Ag2UO4 (Cmmm)

Ag2UO4 was built from Na2UO4 (Cmmm) by replacing Na by Ag.

How was it computed?
Structure relaxed by r2SCAN in our DFT code. Relaxed separately: PBEsol (our DFT code) and LDA+U (VASP; U = 4 eV on U f).

Computing times, on virtual CPUs of a shared AMD EPYC server
Method | k-points | One run
r2SCAN (our DFT code) | 4×4×7 | 46 s on 1 CPU
r2SCAN (VASP) | 4×4×7 | not given
PBEsol (our DFT code) | 4×4×7 | 18 s on 1 CPU
LDA+U (VASP) | 4×4×7 | not given
r2SCAN+D3(BJ) (our DFT code) | 4×4×7 | 23 s on 1 CPU
One run is the wall time to compute the 7-atom cell from scratch, at fixed geometry with those k-points, plus any analysis of its bands, orbitals and charges, which differs between methods.

The cell's proportions changed by 31% as it relaxed. A machine-learned potential finds that this structure, once disturbed, distorts and gains at least 33 meV per atom. Spin-orbit coupling is left out of the properties listed below, though it is strong in a 5f shell. Spin-orbit coupling splits 5f bands by about 1 eV, so the gaps, masses and densities of states of a method without it are rough.

What does the calculation predict?
Property | r2SCAN | PBEsol | LDA+U
Band gap (eV) | 0.99 | 0.63 | 0.79
Formation energy (eV/atom) | −1.828 | −1.635 | n/a
Volume per atom (Å³) | 16.56 | 16.04 | 15.32
Harmonic-mean electron mass (m_e) | 4.820 | 4.647 | 0.927
Highest TO phonon at Γ (cm⁻¹) | 620 | 607 | 608

In r2SCAN the gap is nearly direct; the valence edge is mainly Ag d, O p and U f; the conduction edge is mainly U f. GAM in the program VASP has no result, as its cell changes shape by over a third as it relaxes. All-electron PBEsol in the program Elk has no result, as it failed a test of convergence.

What is known of its stability?
At 0 K, r2SCAN finds it unstable, with imaginary vibration at the zone centre (down to 32i cm⁻¹).

Where are the atoms?
The crystal is orthorhombic (Cmmm). Its primitive cell in extended XYZ format, in Å:
7
Lattice="3.0437 -5.4909 0 3.0437 5.4909 0 0 0 3.4684" pbc="T T T"
O 1.266 0 1.734
O 3.044 3.482 0
O 4.822 0 1.734
O 3.044 -3.482 0
Ag 1.522 -2.745 1.734
Ag 1.522 2.745 1.734
U 0 0 0

U has 6 O at 2.01 to 2.15 Å.